Relaxed structures: DyTi2Ga4

One point defect at a time was put into DyTi2Ga4: Ti vacancy; Ti-on-Dy antisite; Ga-on-Dy antisite. The perfect cell has 28 atoms. Its lattice was held, and the atoms relaxed.

DyTi2Ga4 (I4/mmm), spin-polarized, relaxed in r2SCAN (doubtful):
{"group": "I4/mmm", "cell": {"a": 6.7, "c": 5.536}, "sites": [["Dy", "2a", 0, 0, 0], ["Ga", "8h", 0.1943, 0.1943, 0.5], ["Ti", "4d", 0, 0.5, 0.25]]}

A neutral Ti vacancy in DyTi2Ga4 (I4/mmm), 28-atom cell, spin-polarized, relaxed in PBEsol:
{"group": "I-42m", "cell": {"a": 9.443, "c": 10.765}, "sites": [["Dy", "8i", 0.2493, 0.2493, 0.8761], ["Ga", "16j", 0.0538, 0.2486, 0.1275], ["Ga", "16j", 0.0555, 0.2488, 0.6228], ["Ti", "2a", 0, 0, 0], ["Ti", "4c", 0, 0.5, 0], ["Ti", "4d", 0, 0.5, 0.25], ["Ti", "4e", 0, 0, 0.2572]]}
